Relaxed structures: TiNiCuZn

Films of TiNiCuZn with (110) faces were cut to different thicknesses. Each has the bulk's composition, and bare surfaces. The in-plane lattice was held at the bulk's, and all atoms relaxed.

The (110) surface of TiNiCuZn (P4mm), 4.3 Å film, relaxed in PBE (VASP):
8
Lattice="5.8114 0 0 0 4.313 0 0 0 15.1564" pbc="T T F"
Zn 1.448 0 6.261
Ti 4.475 0 6.484
Cu 2.809 2.156 6.716
Ni 5.796 2.156 6.74
Cu 2.809 0 8.441
Ni 5.796 0 8.416
Ti 4.475 2.156 8.673
Zn 1.448 2.156 8.895

The (110) surface of TiNiCuZn (P4mm), 6.5 Å film, relaxed in PBE (VASP):
12
Lattice="5.8114 0 0 0 4.313 0 0 0 17.3129" pbc="T T F"
Zn 1.452 0 6.531
Ti 4.474 0 6.455
Cu 2.873 2.156 6.583
Ni 5.754 2.156 6.664
Cu 2.964 0 8.656
Ni 5.627 0 8.656
Zn 1.447 2.156 8.656
Ti 4.443 2.156 8.656
Ni 5.754 2.156 10.649
Cu 2.873 2.156 10.73
Zn 1.452 0 10.782
Ti 4.474 0 10.858

The (110) surface of TiNiCuZn (P4mm), 8.6 Å film, relaxed in PBE (VASP):
16
Lattice="5.8114 0 0 0 4.313 0 0 0 19.4693" pbc="T T F"
Zn 1.456 0 6.397
Ti 4.482 0 6.414
Ni 0.03 2.156 6.709
Cu 2.812 2.156 6.655
Cu 2.922 0 8.512
Ni 5.652 0 8.516
Ti 4.446 2.156 8.644
Zn 1.446 2.156 8.842
Zn 1.446 0 10.627
Ti 4.446 0 10.825
Cu 2.922 2.156 10.957
Ni 5.652 2.156 10.954
Ni 0.03 0 12.76
Cu 2.812 0 12.814
Zn 1.456 2.156 13.072
Ti 4.482 2.156 13.055
